Relaxed structures: Ti2VCN2

Biaxial strain was applied to Ti2VCN2 in the (100) plane. Positive strain is tensile. Indices refer to the conventional cell of the ordered crystal (C2/m). The atoms and the rest of the lattice relaxed, so that the only stress is the imposed one.

Ti2VCN2 (C2/m), relaxed in LDA (SIESTA):
{"group": "C2/m", "cell": {"a": 5.105, "b": 8.821, "c": 5.112, "beta": 109.35}, "sites": [["C", "4g", 0, 0.3342, 0], ["N", "2a", 0, 0, 0], ["N", "2d", 0, 0.5, 0.5], ["N", "4h", 0, 0.1652, 0.5], ["Ti", "8j", 0.2459, 0.167, 0.2474], ["V", "4i", 0.2314, 0.5, 0.2387]]}

Ti2VCN2 (C2/m), -0.5% biaxial strain in the (100) plane, relaxed in PBEsol (VASP):
{"group": "C2/m", "cell": {"a": 5.144, "b": 8.824, "c": 5.112, "beta": 109.23}, "sites": [["C", "4g", 0, 0.3344, 0], ["N", "2a", 0, 0, 0], ["N", "2d", 0, 0.5, 0.5], ["N", "4h", 0, 0.1652, 0.5], ["Ti", "8j", 0.2454, 0.167, 0.2474], ["V", "4i", 0.2293, 0.5, 0.2399]]}

Ti2VCN2 (C2/m), -0.5% biaxial strain in the (100) plane, relaxed in LDA (SIESTA):
{"group": "C2/m", "cell": {"a": 5.118, "b": 8.777, "c": 5.086, "beta": 109.23}, "sites": [["C", "4g", 0, 0.3342, 0], ["N", "2a", 0, 0, 0], ["N", "2d", 0, 0.5, 0.5], ["N", "4h", 0, 0.165, 0.5], ["Ti", "8j", 0.246, 0.167, 0.2476], ["V", "4i", 0.232, 0.5, 0.2388]]}

Ti2VCN2 (C2/m), -1% biaxial strain in the (100) plane, relaxed in PBEsol (VASP):
{"group": "C2/m", "cell": {"a": 5.157, "b": 8.779, "c": 5.087, "beta": 109.09}, "sites": [["C", "4g", 0, 0.3343, 0], ["N", "2a", 0, 0, 0], ["N", "2d", 0, 0.5, 0.5], ["N", "4h", 0, 0.165, 0.5], ["Ti", "8j", 0.2455, 0.1671, 0.2475], ["V", "4i", 0.2299, 0.5, 0.24]]}

Ti2VCN2 (C2/m), -1% biaxial strain in the (100) plane, relaxed in LDA (SIESTA):
{"group": "C2/m", "cell": {"a": 5.131, "b": 8.733, "c": 5.061, "beta": 109.08}, "sites": [["C", "4g", 0, 0.3342, 0], ["N", "2a", 0, 0, 0], ["N", "2d", 0, 0.5, 0.5], ["N", "4h", 0, 0.1649, 0.5], ["Ti", "8j", 0.246, 0.1671, 0.2476], ["V", "4i", 0.232, 0.5, 0.2394]]}

Ti2VCN2 (C2/m), -1.5% biaxial strain in the (100) plane, relaxed in PBEsol (VASP):
{"group": "C2/m", "cell": {"a": 5.17, "b": 8.735, "c": 5.061, "beta": 108.96}, "sites": [["C", "4g", 0, 0.3343, 0], ["N", "2a", 0, 0, 0], ["N", "2d", 0, 0.5, 0.5], ["N", "4h", 0, 0.1649, 0.5], ["Ti", "8j", 0.2456, 0.1672, 0.2476], ["V", "4i", 0.2302, 0.5, 0.2403]]}

Ti2VCN2 (C2/m), -1.5% biaxial strain in the (100) plane, relaxed in LDA (SIESTA):
{"group": "C2/m", "cell": {"a": 5.144, "b": 8.689, "c": 5.035, "beta": 108.94}, "sites": [["C", "4g", 0, 0.3342, 0], ["N", "2a", 0, 0, 0], ["N", "2d", 0, 0.5, 0.5], ["N", "4h", 0, 0.1648, 0.5], ["Ti", "8j", 0.246, 0.1672, 0.2476], ["V", "4i", 0.232, 0.5, 0.24]]}

Ti2VCN2 (C2/m), -1.5% biaxial strain in the (100) plane, other dimensions held, relaxed in PBEsol (VASP):
{"group": "C2/m", "cell": {"a": 5.122, "b": 8.735, "c": 5.061, "beta": 109.09}, "sites": [["C", "4g", 0, 0.3343, 0], ["N", "2a", 0, 0, 0], ["N", "2d", 0, 0.5, 0.5], ["N", "4h", 0, 0.1649, 0.5], ["Ti", "8j", 0.2459, 0.167, 0.2478], ["V", "4i", 0.232, 0.5, 0.239]]}

Ti2VCN2 (C2/m), -1.5% biaxial strain in the (100) plane, other dimensions held, relaxed in LDA (SIESTA):
{"group": "C2/m", "cell": {"a": 5.096, "b": 8.689, "c": 5.035, "beta": 109.09}, "sites": [["C", "4g", 0, 0.3342, 0], ["N", "2a", 0, 0, 0], ["N", "2d", 0, 0.5, 0.5], ["N", "4h", 0, 0.1648, 0.5], ["Ti", "8j", 0.2464, 0.167, 0.2478], ["V", "4i", 0.2336, 0.5, 0.2389]]}
